Relaxed structures: GaAl3P3As

One point defect at a time was put into GaAl3P3As: As-on-P antisite (site 1 of 3); Al-on-P antisite (site 3 of 3). The perfect cell has 32 atoms. Its lattice was held, and the atoms relaxed.

A neutral As-on-P antisite (site 1 of 3) in GaAl3P3As (Pmm2), 32-atom cell, relaxed in PBE (VASP):
{"group": "Fmm2", "cell": {"a": 7.87, "b": 15.738, "c": 22.223}, "sites": [["Al", "8b", 0.25, 0.25, 0.2536], ["Al", "8b", 0.25, 0.25, 0.4993], ["Al", "8c", 0, 0.1248, 0.6214], ["Al", "8c", 0, 0.1256, 0.1209], ["Al", "8d", 0.2436, 0, 0.2516], ["Al", "8d", 0.2497, 0, 0.9989], ["As", "4a", 0, 0, 0.8142], ["As", "16e", 0.2491, 0.1257, 0.1869], ["Ga", "8c", 0, 0.1248, 0.3763], ["Ga", "8c", 0, 0.1281, 0.878], ["P", "4a", 0, 0, 0.0601], ["P", "4a", 0, 0, 0.3147], ["P", "4a", 0, 0, 0.5601], ["P", "8c", 0, 0.2491, 0.3146], ["P", "8c", 0, 0.2497, 0.5601], ["P", "16e", 0.249, 0.1254, 0.4385]]}

A neutral Al-on-P antisite (site 3 of 3) in GaAl3P3As (Pmm2), 32-atom cell, spin-polarized, relaxed in PBE (VASP):
{"group": "Fmm2", "cell": {"a": 7.87, "b": 15.738, "c": 22.223}, "sites": [["Al", "4a", 0, 0, 0.0644], ["Al", "8b", 0.25, 0.25, 0.2548], ["Al", "8b", 0.25, 0.25, 0.4984], ["Al", "8c", 0, 0.1238, 0.6219], ["Al", "8c", 0, 0.1365, 0.1244], ["Al", "8d", 0.2378, 0, 0.4952], ["Al", "8d", 0.2482, 0, 0.2534], ["As", "16e", 0.248, 0.1262, 0.6886], ["Ga", "8c", 0, 0.1241, 0.8757], ["Ga", "8c", 0, 0.1264, 0.3751], ["P", "4a", 0, 0, 0.3148], ["P", "4a", 0, 0, 0.5611], ["P", "4a", 0, 0, 0.8136], ["P", "8c", 0, 0.245, 0.5591], ["P", "8c", 0, 0.2492, 0.8145], ["P", "16e", 0.2488, 0.1259, 0.4366]]}
